EuZnAlP2 (P21/m)

The starting structure is that of EuZn2P2 (P-3m1), with 1/2 of the Zn replaced by Al in one ordered arrangement.

VASP relaxed the cell in PBE, with PBE PAW potentials (Al, P, Zn, Eu), a 500 eV cutoff, Gaussian smearing of 0.1 eV. A copy was also relaxed with the machine-learned potential SevenNet-0.

Computing times, on virtual CPUs of a shared server
Method | k-points | One run
PBE (VASP) | 5×8×5 | 5.8 min on 16 CPUs
SevenNet-0 | n/a | under 1 s on 1 CPU
One run is the wall time to compute the 10-atom cell from scratch, at fixed geometry with those k-points, plus any analysis of its bands, orbitals and charges, which differs between methods.

The density of states is a broadened average over interpolated bands, and can be 20% or more from the value at the Fermi level itself. The orbitals' densities at the program's own Fermi level add up to more than the PBE density of states. Two such values in three are over 10% too low, and some by half. The formation energy's elemental references include orthorhombic P. PBE: Without U the 4f levels lie too near the Fermi level. The spins were started parallel, and another order may lie lower. The k-mesh alone can make changes of about 3% in the density of states, so its trend here is hardly resolved.

Property | Method and value
Formation energy (eV/atom) | PBE gives −0.711, SevenNet-0 gives −0.763
Spin moment per atom (μB) | PBE gives 1.40
Volume per atom (Å³) | PBE gives 19.85, SevenNet-0 gives 20.26
Bulk modulus (GPa) | SevenNet-0 gives 69
Density of states at E_F (states/eV per atom) | PBE gives 0.31

It has no band gap in PBE.

At 0 K, SevenNet-0 finds no imaginary vibration in a supercell of 40 atoms.

data_EuZnAlP2
_symmetry_space_group_name_H-M 'P21/m'
_symmetry_Int_Tables_number 11
_cell_length_a 6.594
_cell_length_b 4.18
_cell_length_c 7.202
_cell_angle_alpha 90
_cell_angle_beta 90.03
_cell_angle_gamma 90
loop_
_atom_site_label
_atom_site_fract_x
_atom_site_fract_y
_atom_site_fract_z
Al1 0.3573 0.25 0.589
P1 0.2697 0.25 0.9117
P2 0.2784 0.75 0.4222
Zn1 0.3545 0.75 0.0751
Eu1 0.0072 0.25 0.2485